Relaxed structures: Ti3Co3Si2Ge

Biaxial strain was applied to Ti3Co3Si2Ge in the (0001) plane. Positive strain is tensile. The atoms and the rest of the lattice relaxed, so that the only stress is the imposed one.

Ti3Co3Si2Ge (P-6), -2% biaxial strain in the (0001) plane, relaxed in PBE (Quantum ESPRESSO):
{"group": "P-6", "cell": {"a": 5.967, "c": 3.774}, "sites": [["Co", "3j", 0.4321, 0.0901, 0], ["Ge", "1a", 0, 0, 0], ["Si", "1c", "1/3", "2/3", 0], ["Si", "1f", "2/3", "1/3", 0.5], ["Ti", "3k", 0.1053, 0.7662, 0.5]]}

Ti3Co3Si2Ge (P-6), -1% biaxial strain in the (0001) plane, relaxed in PBE (Quantum ESPRESSO):
{"group": "P-6", "cell": {"a": 6.028, "c": 3.738}, "sites": [["Co", "3j", 0.4318, 0.0896, 0], ["Ge", "1a", 0, 0, 0], ["Si", "1c", "1/3", "2/3", 0], ["Si", "1f", "2/3", "1/3", 0.5], ["Ti", "3k", 0.102, 0.7625, 0.5]]}

Ti3Co3Si2Ge (P-6), +1% biaxial strain in the (0001) plane, spin-polarized, relaxed in PBE (Quantum ESPRESSO):
{"group": "P-6", "cell": {"a": 6.149, "c": 3.663}, "sites": [["Co", "3j", 0.4309, 0.0882, 0], ["Ge", "1a", 0, 0, 0], ["Si", "1c", "1/3", "2/3", 0], ["Si", "1f", "2/3", "1/3", 0.5], ["Ti", "3k", 0.0956, 0.7557, 0.5]]}

Ti3Co3Si2Ge (P-6), +2% biaxial strain in the (0001) plane, spin-polarized, relaxed in PBE (Quantum ESPRESSO):
{"group": "P-6", "cell": {"a": 6.21, "c": 3.615}, "sites": [["Co", "3j", 0.4298, 0.0871, 0], ["Ge", "1a", 0, 0, 0], ["Si", "1c", "1/3", "2/3", 0], ["Si", "1f", "2/3", "1/3", 0.5], ["Ti", "3k", 0.0917, 0.7518, 0.5]]}

Ti3Co3Si2Ge (P-6), +2% biaxial strain in the (0001) plane, other dimensions held, spin-polarized, relaxed in PBE (Quantum ESPRESSO):
{"group": "P-6", "cell": {"a": 6.21, "c": 3.702}, "sites": [["Co", "3j", 0.4312, 0.0882, 0], ["Ge", "1a", 0, 0, 0], ["Si", "1c", "1/3", "2/3", 0], ["Si", "1f", "2/3", "1/3", 0.5], ["Ti", "3k", 0.0958, 0.7555, 0.5]]}
